Computed properties of Sc4Pd3Zn (P4/mmm)

The starting structure is a calculated one from the Alexandria database (agm005948803).

Method
The geometry is from PBEsol (VASP, 520 eV cutoff) under symmetry constraints. Single-point runs followed with the hybrid HSE06 (VASP). Values from the machine-learned potential MACE-MPA-0 and r2SCAN (GPAW) follow a separate relaxation.

Computing times, on virtual CPUs of a shared Intel Xeon server
Method | k-points | One run
PBEsol (VASP) | 11×11×3 | not given
r2SCAN (GPAW) | 11×11×3 | 4.5 min on 8 CPUs
HSE06 (VASP) | 12×12×4 | not given
MACE-MPA-0 | n/a | under 1 s on 1 CPU
One run is the wall time to compute the 8-atom cell from scratch, at fixed geometry with those k-points, plus any analysis of its bands, orbitals and charges, which differs between methods. HSE06 (VASP) takes its exact exchange from every second k-point along each axis.

PBEsol: This metal's shear constants change too much with the k-mesh or smearing to give. HSE06 tends to make a metal's bands too wide and its moments too large, so a GGA is often nearer to measurement. The density of states is a broadened average over interpolated bands, and can be 20% or more from the value at the Fermi level itself.

Structure
data_Sc4Pd3Zn
_symmetry_space_group_name_H-M 'P4/mmm'
_symmetry_Int_Tables_number 123
_cell_length_a 3.298
_cell_length_b 3.298
_cell_length_c 12.902
_cell_angle_alpha 90
_cell_angle_beta 90
_cell_angle_gamma 90
loop_
_atom_site_label
_atom_site_fract_x
_atom_site_fract_y
_atom_site_fract_z
Sc1 0 0 0.1244
Sc2 0 0 0.3728
Zn1 0.5 0.5 0.5
Pd1 0.5 0.5 0
Pd2 0.5 0.5 0.2485

Properties
Property | PBEsol | HSE06 | MACE-MPA-0 | r2SCAN
Formation energy (eV/atom) | −0.766 | n/a | −0.776 | −0.816
Volume per atom (Å³) | 17.54 | n/a | 18.26 | 18.04
Bulk modulus (GPa) | 112 | n/a | 88 | n/a
Density of states at E_F (states/eV per atom) | 0.68 | 0.41 | n/a | 0.59

It has no band gap in PBEsol. It has none in HSE06 either. With 15×15×4 k-points in place of 11×11×3, PBEsol gives a density of states at E_F of 0.74 states/eV per atom.

Stability
At 0 K, PBEsol finds no imaginary vibration at the zone centre.